TaNbMnRu3 (I4/mmm)

This crystal was modelled from V2MnRu3 (P4/mmm) by replacing V by Ta, then replacing 50% of the Ta by Nb in an ordered pattern.

Quantum ESPRESSO relaxed the cell in PBEsol, with GBRV 1.5 ultrasoft PBEsol pseudopotentials, cutoffs of 50 Ry for the orbitals and 400 Ry for the density, and Gaussian smearing of 0.1 eV. A copy was also relaxed with the machine-learned potential MACE-MPA-0 and r2SCAN (VASP).

Computing times, on virtual CPUs of a shared Intel Xeon server
Method | k-points | One run
PBEsol (Quantum ESPRESSO) | 7×7×7 | 6.1 min on 16 CPUs
r2SCAN (VASP) | 7×7×7 | not given
MS-PBEl (VASP) | 7×7×7 | not given
MACE-MPA-0 | n/a | under 1 s on 1 CPU
PBEsol+DMFT (w2dynamics) | 8×8×8 | not given
One run is the wall time to compute the 12-atom cell from scratch, at fixed geometry with those k-points, plus any analysis of its bands, orbitals and charges, which differs between methods. DMFT's k-points and times are for primitive cells, which can have fewer atoms, and one run covers its bands and all the iterations of its loop.

The formation energy's elemental references include antiferromagnetic fcc Mn. Bulk TaNbMnRu3 was computed with parallel spins. At its relaxed geometry under PBEsol, one antiparallel start ends about 50 meV per magnetic atom higher, and no other order was tried.

data_TaNbMnRu3
_symmetry_space_group_name_H-M 'I4/mmm'
_symmetry_Int_Tables_number 139
_cell_length_a 4.431
_cell_length_b 4.431
_cell_length_c 18.081
_cell_angle_alpha 90
_cell_angle_beta 90
_cell_angle_gamma 90
loop_
_atom_site_label
_atom_site_fract_x
_atom_site_fract_y
_atom_site_fract_z
Ta1 0 0 0.1606
Nb1 0 0 0.3399
Mn1 0 0 0
Mn2 0 0 0.5
Ru1 0 0.5 0.25
Ru2 0 0.5 0.081

At 0 K, MACE-MPA-0 finds no imaginary vibration in a supercell of 48 atoms.

Property | Method and value
Formation energy (eV/atom) | PBEsol gives −0.194, MACE-MPA-0 gives −0.239, r2SCAN gives −0.381
Spin moment per atom (μB) | PBEsol gives 0.73, r2SCAN gives 0.77
Volume per atom (Å³) | PBEsol gives 14.79, MACE-MPA-0 gives 15.36, r2SCAN gives 15.32
Bulk modulus (GPa) | MACE-MPA-0 gives 212

It has no band gap in PBEsol. Dynamical mean-field theory (PBEsol+DMFT in w2dynamics; U = 6 eV and J = 0.76 eV on Mn d; U = 3 eV and J = 0.48 eV on Nb d; U = 4.7 eV and J = 0.62 eV on Ru d) describes the paramagnet at 600 K. Such results depend on U and J. The paramagnet is a metal whose carriers scatter off the localised d electrons of Mn, so no mass enhancement is given. It has unscreened d moments of up to 3.8 μB.